Computed properties of NiCu6Ru2 (Immm)

This crystal was derived from NiCu8 (I4/mmm) by replacing 25% of the Cu by Ru in an ordered pattern.

Method
We optimised the atoms and lattice with plane-wave r2SCAN in VASP, keeping the symmetry. For comparison we relaxed it with the machine-learned potential PET-OMat-S.

Computing times, on virtual CPUs of a shared Intel Xeon server
Method | k-points | One run
r2SCAN (VASP) | 10×10×10 | not given
r2SCAN (GPAW) | 10×10×10 | 20 min on 8 CPUs
PET-OMat-S | n/a | under 1 s on 1 CPU
PBEsol+DMFT (w2dynamics) | 10×10×10 | not given
One run is the wall time to compute the 9-atom cell from scratch, at fixed geometry with those k-points, plus any analysis of its bands, orbitals and charges, which differs between methods. DMFT's k-points and times are for primitive cells, which can have fewer atoms, and one run covers its bands and all the iterations of its loop.

The properties listed below are for a state with no moment on Ni. The density of states is a broadened average over interpolated bands, and can be 20% or more from the value at the Fermi level itself.

Properties
Property | r2SCAN | PET-OMat-S
Formation energy (eV/atom) | 0.240 | 0.234
Volume per atom (Å³) | 12.01 | 12.30
Bulk modulus (GPa) | n/a | 169
Density of states within 0.4 eV of E_F (states/eV per atom) | 0.92 | n/a

It has no band gap in r2SCAN, and the states at the Fermi level are mainly Ru d and Cu d. Dynamical mean-field theory (PBEsol+DMFT in w2dynamics; U = 8.5 eV and J = 0.93 eV on Ni d; U = 4.7 eV and J = 0.62 eV on Ru d) describes the paramagnet at 600 K. Such results depend on U and J. The paramagnet is a Fermi liquid. It has a mass enhancement of 1.4 and no large unscreened d moment.

Stability
At 0 K, PET-OMat-S finds no imaginary vibration in a supercell of 72 atoms. In r2SCAN it is unstable against its elements.

Structure
The crystal is orthorhombic, Immm (No. 71), with a = 3.733 Å, b = 7.450 Å, c = 7.770 Å. Its sites are Ni 2a (0, 0, 0); Cu 8l (0, 0.333, 0.338), 4i (0, 0, 0.318); Ru 4g (0, 0.342, 0).